Relaxed structures: GdAgSi

In GdAgSi, a fraction x of the Si atoms was replaced by Ge. Every composition used one cell of 9 atoms with 3 of these sites, and the atoms and the lattice relaxed.

GdAgSi (P-62m), spin-polarized, relaxed in r2SCAN:
{"group": "P-62m", "cell": {"a": 7.087, "c": 4.227}, "sites": [["Ag", "3g", 0, 0.7513, 0.5], ["Gd", "3f", 0, 0.4173, 0], ["Si", "1a", 0, 0, 0], ["Si", "2d", "1/3", "2/3", 0.5]]}

Gd3Ag3Si2Ge (P-62m), spin-polarized, relaxed in r2SCAN:
{"group": "P-62m", "cell": {"a": 7.118, "c": 4.246}, "sites": [["Ag", "3g", 0, 0.7442, 0.5], ["Gd", "3f", 0, 0.4162, 0], ["Ge", "1a", 0, 0, 0], ["Si", "2d", "1/3", "2/3", 0.5]]}

Gd3Ag3SiGe2 (P-6), spin-polarized, relaxed in r2SCAN:
{"group": "P-6", "cell": {"a": 7.154, "c": 4.244}, "sites": [["Ag", "3k", 0.2568, 0.2488, 0.5], ["Gd", "3j", 0.4162, 0.0007, 0], ["Ge", "1a", 0, 0, 0], ["Ge", "1d", "1/3", "2/3", 0.5], ["Si", "1f", "2/3", "1/3", 0.5]]}

GdAgGe (P-62m), spin-polarized, relaxed in PBEsol:
{"group": "P-62m", "cell": {"a": 7.087, "c": 4.209}, "sites": [["Ag", "3g", 0, 0.7512, 0.5], ["Gd", "3f", 0, 0.4173, 0], ["Ge", "1a", 0, 0, 0], ["Ge", "2d", "1/3", "2/3", 0.5]]}

GdAgGe (P-62m), spin-polarized, relaxed in r2SCAN:
{"group": "P-62m", "cell": {"a": 7.19, "c": 4.242}, "sites": [["Ag", "3g", 0, 0.7502, 0.5], ["Gd", "3f", 0, 0.4152, 0], ["Ge", "1a", 0, 0, 0], ["Ge", "2d", "1/3", "2/3", 0.5]]}
